MgLa2IrRh2Ga4 (I212121)

MgLa2IrRh2Ga4 was derived from MgLa2Ir3Ga4 (P-4m2) by replacing 66.7% of the Ir by Rh in an ordered pattern.

How was it computed?
We optimised the atoms and lattice with plane-wave r2SCAN in VASP, keeping the symmetry. For comparison we relaxed it with PBEsol (VASP) and the machine-learned potential PET-OMAD-S.

Computing times, on virtual CPUs of a shared Intel Xeon server
Method | k-points | One run
r2SCAN (VASP) | 5×5×5 | 4.1 min on 16 CPUs
PBEsol (VASP) | 5×5×5 | 3.5 min on 16 CPUs
OFR2 (VASP) | 5×5×5 | 17 min on 16 CPUs
PET-OMAD-S | n/a | under 1 s on 1 CPU
One run is the wall time to compute the 20-atom cell from scratch, at fixed geometry with those k-points, plus any analysis of its bands, orbitals and charges, which differs between methods.

The density of states is a broadened average over interpolated bands, and can be 20% or more from the value at the Fermi level itself. The k-mesh alone can make changes of about 3% in the density of states, so its trend here is hardly resolved.

Where are the atoms?
The crystal is orthorhombic (I212121). Its primitive cell in fractional coordinates:
a, b, c = 5.924, 5.922, 11.939 Å; α, β, γ = 104.36°, 104.37°, 90°
Mg 0.001 0 0
Mg 0.499 0.5 0
Ga 0.25 0.7509 0.5
Ga 0.75 0.2491 0.5
Ga 0.25 0.2497 0.5
Ga 0.75 0.7503 0.5
Ga 0.6792 0.1792 0.8584
Ga 0.1786 0.6786 0.8572
Ga 0.8208 0.8208 0.1416
Ga 0.3214 0.3214 0.1428
La 0.383 0.883 0.266
La 0.8832 0.3832 0.2663
La 0.117 0.117 0.734
La 0.6168 0.6168 0.7337
Rh 0.0001 0.5 0
Rh 0.4999 0 0
Rh 0.5642 0.0642 0.6283
Rh 0.9358 0.9358 0.3717
Ir 0.0647 0.5647 0.6295
Ir 0.4353 0.4353 0.3705

What does the calculation predict?
Property | r2SCAN | PBEsol | PET-OMAD-S
Formation energy (eV/atom) | −0.737 | −0.652 | −0.659
Volume per atom (Å³) | 19.61 | 19.14 | 19.10
Density of states within 0.4 eV of E_F (states/eV per atom) | 0.68 | 0.69 | n/a

It has no band gap in r2SCAN.

What is known of its stability?
At 0 K, PET-OMAD-S finds a vibration that is very soft or unstable.